Relaxed structures: NbMoN2

Hydrostatic pressure was applied to NbMoN2. The atoms and the lattice relaxed at each pressure.

NbMoN2 (P-3m1), unstable to distortion according to a learned potential, relaxed in LDA (VASP):
{"group": "P-3m1", "cell": {"a": 2.882, "c": 11.161}, "sites": [["Mo", "2d", "1/3", "2/3", 0.3758], ["N", "1a", 0, 0, 0], ["N", "1b", 0, 0, 0.5], ["N", "2d", "1/3", "2/3", 0.7467], ["Nb", "2d", "1/3", "2/3", 0.1244]]}

NbMoN2 (P-3m1), unstable to distortion according to a learned potential, relaxed in r2SCAN (VASP):
{"group": "P-3m1", "cell": {"a": 2.926, "c": 11.356}, "sites": [["Mo", "2d", "1/3", "2/3", 0.3763], ["N", "1a", 0, 0, 0], ["N", "1b", 0, 0, 0.5], ["N", "2d", "1/3", "2/3", 0.7436], ["Nb", "2d", "1/3", "2/3", 0.1259]]}

NbMoN2 (P-3m1), at 5 GPa, relaxed in LDA (VASP):
{"group": "P-3m1", "cell": {"a": 2.868, "c": 11.124}, "sites": [["Mo", "2d", "1/3", "2/3", 0.3758], ["N", "1a", 0, 0, 0], ["N", "1b", 0, 0, 0.5], ["N", "2d", "1/3", "2/3", 0.7467], ["Nb", "2d", "1/3", "2/3", 0.1244]]}

NbMoN2 (P-3m1), at 5 GPa, relaxed in r2SCAN (VASP):
{"group": "P-3m1", "cell": {"a": 2.91, "c": 11.317}, "sites": [["Mo", "2d", "1/3", "2/3", 0.3764], ["N", "1a", 0, 0, 0], ["N", "1b", 0, 0, 0.5], ["N", "2d", "1/3", "2/3", 0.7436], ["Nb", "2d", "1/3", "2/3", 0.1259]]}

NbMoN2 (P-3m1), at 10 GPa, relaxed in LDA (VASP):
{"group": "P-3m1", "cell": {"a": 2.854, "c": 11.091}, "sites": [["Mo", "2d", "1/3", "2/3", 0.3759], ["N", "1a", 0, 0, 0], ["N", "1b", 0, 0, 0.5], ["N", "2d", "1/3", "2/3", 0.7466], ["Nb", "2d", "1/3", "2/3", 0.1244]]}

NbMoN2 (P-3m1), at 10 GPa, relaxed in r2SCAN (VASP):
{"group": "P-3m1", "cell": {"a": 2.895, "c": 11.28}, "sites": [["Mo", "2d", "1/3", "2/3", 0.3765], ["N", "1a", 0, 0, 0], ["N", "1b", 0, 0, 0.5], ["N", "2d", "1/3", "2/3", 0.7436], ["Nb", "2d", "1/3", "2/3", 0.1259]]}

NbMoN2 (P-3m1), at 15 GPa, relaxed in LDA (VASP):
{"group": "P-3m1", "cell": {"a": 2.841, "c": 11.06}, "sites": [["Mo", "2d", "1/3", "2/3", 0.3759], ["N", "1a", 0, 0, 0], ["N", "1b", 0, 0, 0.5], ["N", "2d", "1/3", "2/3", 0.7466], ["Nb", "2d", "1/3", "2/3", 0.1244]]}

NbMoN2 (P-3m1), at 15 GPa, relaxed in r2SCAN (VASP):
{"group": "P-3m1", "cell": {"a": 2.881, "c": 11.246}, "sites": [["Mo", "2d", "1/3", "2/3", 0.3765], ["N", "1a", 0, 0, 0], ["N", "1b", 0, 0, 0.5], ["N", "2d", "1/3", "2/3", 0.7436], ["Nb", "2d", "1/3", "2/3", 0.1259]]}
